Cd3Mg3S2Se4 (P-3m1)

Cd3Mg3S2Se4 was modelled from Pb3Sn3S2Se4 (P-3m1; itself made from PbSe by substitution) by replacing Pb by Cd, then replacing Sn by Mg.

Method
The geometry is from PBEsol (our DFT code, 420 eV cutoff) under symmetry constraints. Values from the hybrid HSE06 (our DFT code) and the machine-learned potential PET-OMat-S follow a separate relaxation.

Computing times, on virtual CPUs of a shared AMD EPYC server
Method | k-points | One run
PBEsol (our DFT code) | 9×9×2 | 78 s on 1 CPU
TM (VASP) | 9×9×2 | not given
r2SCAN (our DFT code) | 9×9×2 | 59 s on 1 CPU
HSE06 (our DFT code) | 9×9×2 | 64 s on 8 CPUs
ωB97X (VASP) | 4×4×1 | not given
PET-OMat-S | n/a | under 1 s on 1 CPU
One run is the wall time to compute the 12-atom cell from scratch, at fixed geometry with those k-points, plus any analysis of its bands, orbitals and charges, which differs between methods. Semilocal runs correct the energies, forces and stresses of ωB97X (VASP) for a coarse k-mesh, and a single run's time leaves them out.

The formation energy's elemental references include the S8 molecule.

Structure
The crystal is trigonal (P-3m1). Its primitive cell in POSCAR format:
Cd3Mg3S2Se4
1.0
3.3478 0 -1.9329
-3.3478 0 -1.9329
0 18.9083 0
S Se Mg Cd
2 4 3 3
Direct
0.3333 0.6667 0.9185
0.6667 0.3333 0.0815
0 0 0.7485
0.6667 0.3333 0.583
0.3333 0.6667 0.417
0 0 0.2515
0.3333 0.6667 0.6661
0 0 0.5
0.6667 0.3333 0.3339
0 0 0
0.6667 0.3333 0.8371
0.3333 0.6667 0.1629

Properties
Property | Method and value
Band gap (eV) | PBEsol gives 0.47, HSE06 gives 1.41
Formation energy (eV/atom) | PBEsol gives −0.890, HSE06 gives −1.014, PET-OMat-S gives −0.860
Volume per atom (Å³) | PBEsol gives 20.39, HSE06 gives 20.80, PET-OMat-S gives 21.37
Bulk modulus (GPa) | PBEsol gives 72, PET-OMat-S gives 65

In PBEsol the gap is indirect; the valence edge is mainly Se p; the conduction edge is mainly Cd s. ωB97X typically makes a semiconductor's gap 4.2 eV too wide. The hybrid ωB97X in the program VASP disagrees on the band gap, giving 5.76 eV.

Stability
At 0 K, PBEsol finds no imaginary vibration at the zone centre.